Relaxed structures: La3YAu4Ge4

In La3YAu4Ge4, every Ge atom was replaced by Si, Sn or Pb. Each began in the structure of La3YAu4Ge4, and the atoms and the lattice relaxed within its symmetry.

La3YAu4Ge4 (C2/m), relaxed in BEEF-vdW (VASP):
{"group": "C2/m", "cell": {"a": 17.884, "b": 4.535, "c": 7.864, "beta": 115.98}, "sites": [["Au", "4i", 0.1129, 0.5, 0.9488], ["Au", "4i", 0.1176, 0, 0.4485], ["Ge", "4i", 0.1262, 0.5, 0.2914], ["Ge", "4i", 0.13, 0, 0.7984], ["La", "2d", 0, 0.5, 0.5], ["La", "4i", 0.2485, 0, 0.2448], ["Y", "2a", 0, 0, 0]]}

La3YAu4Ge4 (C2/m), relaxed in HSE06 (our DFT code):
{"group": "C2/m", "cell": {"a": 17.951, "b": 4.457, "c": 7.727, "beta": 115.43}, "sites": [["Au", "4i", 0.1162, 0.5, 0.9518], ["Au", "4i", 0.1194, 0, 0.4503], ["Ge", "4i", 0.1244, 0.5, 0.2895], ["Ge", "4i", 0.1275, 0, 0.7958], ["La", "2d", 0, 0.5, 0.5], ["La", "4i", 0.249, 0, 0.2461], ["Y", "2a", 0, 0, 0]]}

La3YAu4Si4 (C2/m), relaxed in PBEsol (our DFT code):
{"group": "C2/m", "cell": {"a": 18.005, "b": 4.309, "c": 7.472, "beta": 114.46}, "sites": [["Au", "4i", 0.119, 0.5, 0.2841], ["Au", "4i", 0.1208, 0, 0.79], ["La", "2d", 0, 0.5, 0.5], ["La", "4i", 0.2492, 0, 0.2506], ["Si", "4i", 0.1206, 0.5, 0.9563], ["Si", "4i", 0.1261, 0, 0.4581], ["Y", "2a", 0, 0, 0]]}

La3YAu4Si4 (C2/m), relaxed in BEEF-vdW (VASP):
{"group": "C2/m", "cell": {"a": 18.09, "b": 4.404, "c": 7.64, "beta": 114.98}, "sites": [["Au", "4i", 0.1179, 0.5, 0.2822], ["Au", "4i", 0.1205, 0, 0.7903], ["La", "2d", 0, 0.5, 0.5], ["La", "4i", 0.2493, 0, 0.2522], ["Si", "4i", 0.1213, 0.5, 0.9569], ["Si", "4i", 0.1261, 0, 0.4576], ["Y", "2a", 0, 0, 0]]}

La3YAu4Si4 (C2/m), relaxed in HSE06 (our DFT code):
{"group": "C2/m", "cell": {"a": 18.136, "b": 4.356, "c": 7.549, "beta": 114.6}, "sites": [["Au", "4i", 0.1191, 0.5, 0.2835], ["Au", "4i", 0.121, 0, 0.7905], ["La", "2d", 0, 0.5, 0.5], ["La", "4i", 0.2496, 0, 0.2517], ["Si", "4i", 0.1217, 0.5, 0.957], ["Si", "4i", 0.1252, 0, 0.4566], ["Y", "2a", 0, 0, 0]]}

La3YAu4Sn4 (C2/m), unstable to distortion according to a learned potential, relaxed in PBEsol (our DFT code):
{"group": "C2/m", "cell": {"a": 17.709, "b": 4.665, "c": 8.157, "beta": 117.18}, "sites": [["Au", "4i", 0.099, 0.5, 0.9333], ["Au", "4i", 0.1192, 0, 0.4545], ["La", "2d", 0, 0.5, 0.5], ["La", "4i", 0.2478, 0, 0.2442], ["Sn", "4i", 0.1215, 0.5, 0.286], ["Sn", "4i", 0.132, 0, 0.8022], ["Y", "2a", 0, 0, 0]]}

La3YAu4Sn4 (C2/m), unstable to distortion according to a learned potential, relaxed in BEEF-vdW (VASP):
{"group": "C2/m", "cell": {"a": 18.065, "b": 4.781, "c": 8.334, "beta": 117.27}, "sites": [["Au", "4i", 0.0994, 0.5, 0.9348], ["Au", "4i", 0.1145, 0, 0.4487], ["La", "2d", 0, 0.5, 0.5], ["La", "4i", 0.248, 0, 0.2447], ["Sn", "4i", 0.1257, 0.5, 0.2903], ["Sn", "4i", 0.1317, 0, 0.8017], ["Y", "2a", 0, 0, 0]]}

La3YAu4Sn4 (C2/m), unstable to distortion according to a learned potential, relaxed in HSE06 (our DFT code):
{"group": "C2/m", "cell": {"a": 18.179, "b": 4.695, "c": 8.166, "beta": 116.56}, "sites": [["Au", "4i", 0.1063, 0.5, 0.9419], ["Au", "4i", 0.1172, 0, 0.4504], ["La", "2d", 0, 0.5, 0.5], ["La", "4i", 0.2482, 0, 0.2445], ["Sn", "4i", 0.1245, 0.5, 0.2899], ["Sn", "4i", 0.1288, 0, 0.7977], ["Y", "2a", 0, 0, 0]]}

La3YAu4Pb4 (C2/m), relaxed in PBEsol (our DFT code):
{"group": "C2/m", "cell": {"a": 17.561, "b": 4.76, "c": 8.394, "beta": 117.71}, "sites": [["Au", "4i", 0.0824, 0.5, 0.912], ["Au", "4i", 0.1241, 0, 0.4656], ["La", "2d", 0, 0.5, 0.5], ["La", "4i", 0.2489, 0, 0.2483], ["Pb", "4i", 0.1216, 0.5, 0.2822], ["Pb", "4i", 0.1391, 0, 0.8157], ["Y", "2a", 0, 0, 0]]}

La3YAu4Pb4 (C2/m), relaxed in BEEF-vdW (VASP):
{"group": "C2/m", "cell": {"a": 17.934, "b": 4.898, "c": 8.623, "beta": 117.58}, "sites": [["Au", "4i", 0.0781, 0.5, 0.9073], ["Au", "4i", 0.1206, 0, 0.4642], ["La", "2d", 0, 0.5, 0.5], ["La", "4i", 0.2494, 0.5, 0.7471], ["Pb", "4i", 0.1259, 0.5, 0.2844], ["Pb", "4i", 0.1401, 0, 0.8203], ["Y", "2a", 0, 0, 0]]}

La3YAu4Pb4 (C2/m), relaxed in HSE06 (our DFT code):
{"group": "C2/m", "cell": {"a": 17.935, "b": 4.779, "c": 8.441, "beta": 117.22}, "sites": [["Au", "4i", 0.0838, 0.5, 0.9135], ["Au", "4i", 0.1266, 0, 0.4656], ["La", "2d", 0, 0.5, 0.5], ["La", "4i", 0.2475, 0, 0.2407], ["Pb", "4i", 0.1187, 0.5, 0.2802], ["Pb", "4i", 0.1371, 0, 0.8104], ["Y", "2a", 0, 0, 0]]}

La3YAu4Pb4 (C2/m), held on the lattice of La3YAu4Ge4, relaxed in r2SCAN (our DFT code):
{"group": "C2/m", "cell": {"a": 18.053, "b": 4.449, "c": 7.713, "beta": 115.26}, "sites": [["Au", "4i", 0.0897, 0.5, 0.9211], ["Au", "4i", 0.1086, 0, 0.4466], ["La", "2d", 0, 0.5, 0.5], ["La", "4i", 0.2487, 0.5, 0.7432], ["Pb", "4i", 0.1329, 0.5, 0.293], ["Pb", "4i", 0.1421, 0, 0.8183], ["Y", "2a", 0, 0, 0]]}

La3YAu4Pb4 (C2/m), held on the lattice of La3YAu4Ge4, relaxed in PBEsol (our DFT code):
{"group": "C2/m", "cell": {"a": 17.678, "b": 4.426, "c": 7.673, "beta": 115.7}, "sites": [["Au", "4i", 0.0868, 0.5, 0.9151], ["Au", "4i", 0.1107, 0, 0.4515], ["La", "2d", 0, 0.5, 0.5], ["La", "4i", 0.2485, 0.5, 0.7381], ["Pb", "4i", 0.1296, 0.5, 0.2879], ["Pb", "4i", 0.1458, 0, 0.8248], ["Y", "2a", 0, 0, 0]]}

La3YAu4Pb4 (C2/m), held on the lattice of La3YAu4Ge4, relaxed in BEEF-vdW (VASP):
{"group": "C2/m", "cell": {"a": 17.884, "b": 4.535, "c": 7.865, "beta": 115.99}, "sites": [["Au", "4i", 0.0841, 0.5, 0.9145], ["Au", "4i", 0.1099, 0, 0.4499], ["La", "2d", 0, 0.5, 0.5], ["La", "4i", 0.2478, 0.5, 0.7406], ["Pb", "4i", 0.1322, 0.5, 0.2902], ["Pb", "4i", 0.1436, 0, 0.8231], ["Y", "2a", 0, 0, 0]]}

La3YAu4Pb4 (C2/m), held on the lattice of La3YAu4Ge4, relaxed in HSE06 (our DFT code):
{"group": "C2/m", "cell": {"a": 17.951, "b": 4.457, "c": 7.727, "beta": 115.44}, "sites": [["Au", "4i", 0.0917, 0.5, 0.9247], ["Au", "4i", 0.1102, 0, 0.4469], ["La", "2d", 0, 0.5, 0.5], ["La", "4i", 0.2492, 0.5, 0.7472], ["Pb", "4i", 0.1327, 0.5, 0.2944], ["Pb", "4i", 0.1394, 0, 0.8139], ["Y", "2a", 0, 0, 0]]}
